Relaxed structures: MgHf5Ir6

Films of MgHf5Ir6 with (001) faces were cut to different thicknesses. Each has the bulk's composition, and bare surfaces. Indices refer to the conventional cell of the ordered crystal (Immm). On the cubic axes of the simpler crystal in which Mg and Hf aren't told apart, (001) is of the type {110}. The in-plane lattice was held at the bulk's, and all atoms relaxed.

MgHf5Ir6 (Immm), relaxed in PBEsol:
{"group": "Immm", "cell": {"a": 4.35, "b": 7.048, "c": 13.042}, "sites": [["Hf", "2d", 0, 0.5, 0], ["Hf", "4i", 0, 0, 0.3335], ["Hf", "4j", 0, 0.5, 0.3385], ["Ir", "4h", 0, 0.2495, 0.5], ["Ir", "8l", 0, 0.2491, 0.1677], ["Mg", "2a", 0, 0, 0]]}

The (001) surface of MgHf5Ir6 (Immm), 6.5 Å film, relaxed in r2SCAN:
12
Lattice="7.0898 0 0 0 4.3714 0 0 0 17.3739" pbc="T T F"
Hf 0 0 6.352
Hf 3.545 0 6.548
Ir 1.742 2.186 6.641
Ir 5.348 2.186 6.641
Ir 1.705 0 8.687
Ir 5.385 0 8.687
Hf 0 2.186 8.687
Mg 3.545 2.186 8.687
Ir 1.742 2.186 10.733
Ir 5.348 2.186 10.733
Hf 3.545 0 10.826
Hf 0 0 11.022

The (001) surface of MgHf5Ir6 (Immm), 6.5 Å film, relaxed in PBEsol:
12
Lattice="7.048 0 0 0 4.3497 0 0 0 17.3739" pbc="T T F"
Hf 0 0 6.366
Hf 3.524 0 6.556
Ir 1.733 2.175 6.651
Ir 5.315 2.175 6.651
Ir 1.697 0 8.687
Ir 5.351 0 8.687
Hf 0 2.175 8.687
Mg 3.524 2.175 8.687
Ir 1.733 2.175 10.723
Ir 5.315 2.175 10.723
Hf 3.524 0 10.818
Hf 0 0 11.008

The (001) surface of MgHf5Ir6 (Immm), 13.0 Å film, relaxed in r2SCAN:
24
Lattice="7.0898 0 0 0 4.3714 0 0 0 23.8952" pbc="T T F"
Hf 0 0 6.22
Hf 3.545 0 6.466
Ir 1.749 2.186 6.595
Ir 5.341 2.186 6.595
Hf 0 2.186 8.558
Mg 3.545 2.186 8.625
Ir 1.688 0 8.673
Ir 5.402 0 8.673
Hf 3.545 0 10.718
Hf 0 0 10.859
Ir 1.741 2.186 10.889
Ir 5.349 2.186 10.889
Ir 1.804 0 13.006
Ir 5.286 0 13.006
Hf 3.545 2.186 13.036
Hf 0 2.186 13.177
Ir 1.857 2.186 15.222
Ir 5.233 2.186 15.222
Mg 0 0 15.27
Hf 3.545 0 15.337
Ir 1.796 0 17.301
Ir 5.294 0 17.301
Hf 0 2.186 17.429
Hf 3.545 2.186 17.675

The (001) surface of MgHf5Ir6 (Immm), 13.0 Å film, relaxed in PBEsol:
24
Lattice="7.048 0 0 0 4.3497 0 0 0 23.8952" pbc="T T F"
Hf 0 0 6.257
Hf 3.524 0 6.497
Ir 1.739 2.175 6.624
Ir 5.309 2.175 6.624
Hf 0 2.175 8.582
Ir 1.68 0 8.684
Ir 5.368 0 8.684
Mg 3.524 2.175 8.65
Hf 3.524 0 10.726
Hf 0 0 10.862
Ir 1.731 2.175 10.895
Ir 5.317 2.175 10.895
Ir 1.793 0 13
Ir 5.255 0 13
Hf 3.524 2.175 13.033
Hf 0 2.175 13.169
Mg 0 0 15.245
Ir 1.844 2.175 15.212
Ir 5.204 2.175 15.212
Hf 3.524 0 15.313
Ir 1.785 0 17.271
Ir 5.263 0 17.271
Hf 0 2.175 17.398
Hf 3.524 2.175 17.638

The (001) surface of MgHf5Ir6 (Immm), 19.6 Å film, relaxed in r2SCAN:
36
Lattice="7.0898 0 0 0 4.3714 0 0 0 30.4164" pbc="T T F"
Hf 0 0 6.179
Hf 3.545 0 6.428
Ir 1.751 2.186 6.565
Ir 5.339 2.186 6.565
Hf 0 2.186 8.515
Ir 1.689 0 8.647
Ir 5.401 0 8.647
Mg 3.545 2.186 8.592
Hf 3.545 0 10.672
Hf 0 0 10.814
Ir 1.727 2.186 10.87
Ir 5.362 2.186 10.87
Hf 3.545 2.186 12.944
Ir 1.796 0 13
Ir 5.294 0 13
Hf 0 2.186 13.127
Mg 0 0 15.208
Hf 3.545 0 15.208
Ir 1.859 2.186 15.208
Ir 5.231 2.186 15.208
Hf 0 2.186 17.289
Ir 1.796 0 17.416
Ir 5.294 0 17.416
Hf 3.545 2.186 17.473
Ir 1.727 2.186 19.546
Ir 5.362 2.186 19.546
Hf 0 0 19.603
Hf 3.545 0 19.745
Ir 1.689 0 21.769
Ir 5.401 0 21.769
Mg 3.545 2.186 21.824
Hf 0 2.186 21.902
Ir 1.751 2.186 23.851
Ir 5.339 2.186 23.851
Hf 3.545 0 23.989
Hf 0 0 24.237

The (001) surface of MgHf5Ir6 (Immm), 19.6 Å film, relaxed in PBEsol:
36
Lattice="7.048 0 0 0 4.3497 0 0 0 30.4164" pbc="T T F"
Hf 0 0 6.243
Hf 3.524 0 6.483
Ir 1.74 2.175 6.614
Ir 5.308 2.175 6.614
Hf 0 2.175 8.563
Mg 3.524 2.175 8.638
Ir 1.684 0 8.673
Ir 5.364 0 8.673
Hf 3.524 0 10.708
Hf 0 0 10.839
Ir 1.72 2.175 10.887
Ir 5.328 2.175 10.887
Ir 1.782 0 13.01
Ir 5.266 0 13.01
Hf 3.524 2.175 12.965
Hf 0 2.175 13.133
Mg 0 0 15.208
Hf 3.524 0 15.208
Ir 1.836 2.175 15.208
Ir 5.212 2.175 15.208
Hf 0 2.175 17.283
Ir 1.782 0 17.407
Ir 5.266 0 17.407
Hf 3.524 2.175 17.451
Ir 1.72 2.175 19.529
Ir 5.328 2.175 19.529
Hf 0 0 19.577
Hf 3.524 0 19.709
Ir 1.684 0 21.743
Ir 5.364 0 21.743
Mg 3.524 2.175 21.778
Hf 0 2.175 21.854
Ir 1.74 2.175 23.803
Ir 5.308 2.175 23.803
Hf 3.524 0 23.934
Hf 0 0 24.173
